Relaxed structures: Y3Ag4InS8

In Y3Ag4InS8, one Ag atom in 8 (site 1 of 3) was replaced by Co, Cu or Hg. All runs used one cell of 32 atoms, in which the atoms and the lattice relaxed.

Y3Ag4InS8 (C2/m), relaxed in vdW-DF3-opt1 (Quantum ESPRESSO):
{"group": "C2/m", "cell": {"a": 13.809, "b": 7.95, "c": 8.864, "beta": 122.42}, "sites": [["Ag", "2a", 0, 0, 0], ["Ag", "2b", 0, 0.5, 0], ["Ag", "4e", 0.25, 0.25, 0], ["In", "2d", 0, 0.5, 0.5], ["S", "4i", 0.0975, 0.5, 0.3112], ["S", "4i", 0.1011, 0, 0.3107], ["S", "8j", 0.1463, 0.2566, 0.6886], ["Y", "2c", 0, 0, 0.5], ["Y", "4f", 0.25, 0.25, 0.5]]}

Y3Ag4InS8 (C2/m), relaxed in r2SCAN (VASP):
{"group": "C2/m", "cell": {"a": 13.938, "b": 8.026, "c": 8.908, "beta": 122.63}, "sites": [["Ag", "2a", 0, 0, 0], ["Ag", "2b", 0, 0.5, 0], ["Ag", "4e", 0.25, 0.25, 0], ["In", "2d", 0, 0.5, 0.5], ["S", "4i", 0.0969, 0.5, 0.3117], ["S", "4i", 0.1012, 0, 0.311], ["S", "8j", 0.1458, 0.2577, 0.688], ["Y", "2c", 0, 0, 0.5], ["Y", "4f", 0.25, 0.25, 0.5]]}

Co substituting for Ag (site 1 of 3) in Y3Ag4InS8 (C2/m), 1 in 8, spin-polarized, relaxed in PBEsol (VASP):
{"group": "C2/m", "cell": {"a": 13.815, "b": 7.976, "c": 15.441, "beta": 107.26}, "sites": [["Ag", "2b", 0, 0.5, 0], ["Ag", "2c", 0, 0, 0.5], ["Ag", "2d", 0, 0.5, 0.5], ["Ag", "4e", 0.25, 0.25, 0], ["Ag", "4f", 0.25, 0.25, 0.5], ["Co", "2a", 0, 0, 0], ["In", "4i", 0.2497, 0, 0.7472], ["S", "4i", 0.0483, 0, 0.146], ["S", "4i", 0.0531, 0.5, 0.6571], ["S", "4i", 0.0557, 0, 0.6566], ["S", "4i", 0.0578, 0.5, 0.1561], ["S", "8j", 0.1984, 0.2542, 0.3434], ["S", "8j", 0.2016, 0.2408, 0.8439], ["Y", "4i", 0.2485, 0, 0.2469], ["Y", "8j", 0.0018, 0.2502, 0.7533]]}

Cu substituting for Ag (site 1 of 3) in Y3Ag4InS8 (C2/m), 1 in 8, relaxed in PBEsol (VASP):
{"group": "C2/m", "cell": {"a": 13.827, "b": 7.979, "c": 15.405, "beta": 107.08}, "sites": [["Ag", "2b", 0, 0.5, 0], ["Ag", "2c", 0, 0, 0.5], ["Ag", "2d", 0, 0.5, 0.5], ["Ag", "4e", 0.25, 0.25, 0], ["Ag", "4f", 0.25, 0.25, 0.5], ["Cu", "2a", 0, 0, 0], ["In", "4i", 0.2491, 0, 0.747], ["S", "4i", 0.049, 0, 0.1451], ["S", "4i", 0.0533, 0.5, 0.6575], ["S", "4i", 0.0555, 0, 0.6568], ["S", "4i", 0.0588, 0.5, 0.1559], ["S", "8j", 0.1984, 0.2541, 0.3432], ["S", "8j", 0.2007, 0.2404, 0.844], ["Y", "4i", 0.2484, 0, 0.2463], ["Y", "8j", 0.0012, 0.2496, 0.7537]]}

Cu substituting for Ag (site 1 of 3) in Y3Ag4InS8 (C2/m), 1 in 8, relaxed in vdW-DF3-opt1 (Quantum ESPRESSO):
{"group": "C2/m", "cell": {"a": 13.786, "b": 7.967, "c": 15.568, "beta": 107.43}, "sites": [["Ag", "2b", 0, 0.5, 0], ["Ag", "2c", 0, 0, 0.5], ["Ag", "2d", 0, 0.5, 0.5], ["Ag", "4e", 0.25, 0.25, 0], ["Ag", "4f", 0.25, 0.25, 0.5], ["Cu", "2a", 0, 0, 0], ["In", "4i", 0.2487, 0, 0.7467], ["S", "4i", 0.0479, 0, 0.1446], ["S", "4i", 0.0517, 0.5, 0.6575], ["S", "4i", 0.0537, 0, 0.6567], ["S", "4i", 0.0578, 0.5, 0.1558], ["S", "8j", 0.1996, 0.2531, 0.3433], ["S", "8j", 0.2016, 0.2408, 0.8442], ["Y", "4i", 0.2487, 0, 0.2461], ["Y", "8j", 0.001, 0.2495, 0.754]]}

Hg substituting for Ag (site 1 of 3) in Y3Ag4InS8 (C2/m), 1 in 8, spin-polarized, relaxed in PBEsol (VASP):
{"group": "C2/m", "cell": {"a": 13.833, "b": 7.997, "c": 15.572, "beta": 107.06}, "sites": [["Ag", "2b", 0, 0.5, 0], ["Ag", "2c", 0, 0, 0.5], ["Ag", "2d", 0, 0.5, 0.5], ["Ag", "4e", 0.25, 0.25, 0], ["Ag", "4f", 0.25, 0.25, 0.5], ["Hg", "2a", 0, 0, 0], ["In", "4i", 0.2489, 0.5, 0.2489], ["S", "4i", 0.0523, 0.5, 0.6539], ["S", "4i", 0.0527, 0, 0.1596], ["S", "4i", 0.054, 0.5, 0.1557], ["S", "4i", 0.0567, 0, 0.6558], ["S", "8j", 0.1995, 0.2561, 0.3442], ["S", "8j", 0.1996, 0.2459, 0.8443], ["Y", "4i", 0.2481, 0.5, 0.7473], ["Y", "8j", 0.0004, 0.2525, 0.7468]]}

Hg substituting for Ag (site 1 of 3) in Y3Ag4InS8 (C2/m), 1 in 8, spin-polarized, relaxed in r2SCAN (VASP):
{"group": "C2/m", "cell": {"a": 13.93, "b": 8.054, "c": 15.805, "beta": 107.52}, "sites": [["Ag", "2b", 0, 0.5, 0], ["Ag", "2c", 0, 0, 0.5], ["Ag", "2d", 0, 0.5, 0.5], ["Ag", "4e", 0.25, 0.25, 0], ["Ag", "4f", 0.25, 0.25, 0.5], ["Hg", "2a", 0, 0, 0], ["In", "4i", 0.2486, 0.5, 0.2491], ["S", "4i", 0.0513, 0, 0.1601], ["S", "4i", 0.0514, 0.5, 0.6539], ["S", "4i", 0.0532, 0.5, 0.1559], ["S", "4i", 0.0568, 0, 0.6559], ["S", "8j", 0.2001, 0.2568, 0.3442], ["S", "8j", 0.2016, 0.2455, 0.8441], ["Y", "4i", 0.2487, 0.5, 0.747], ["Y", "8j", 0.0009, 0.2522, 0.7472]]}
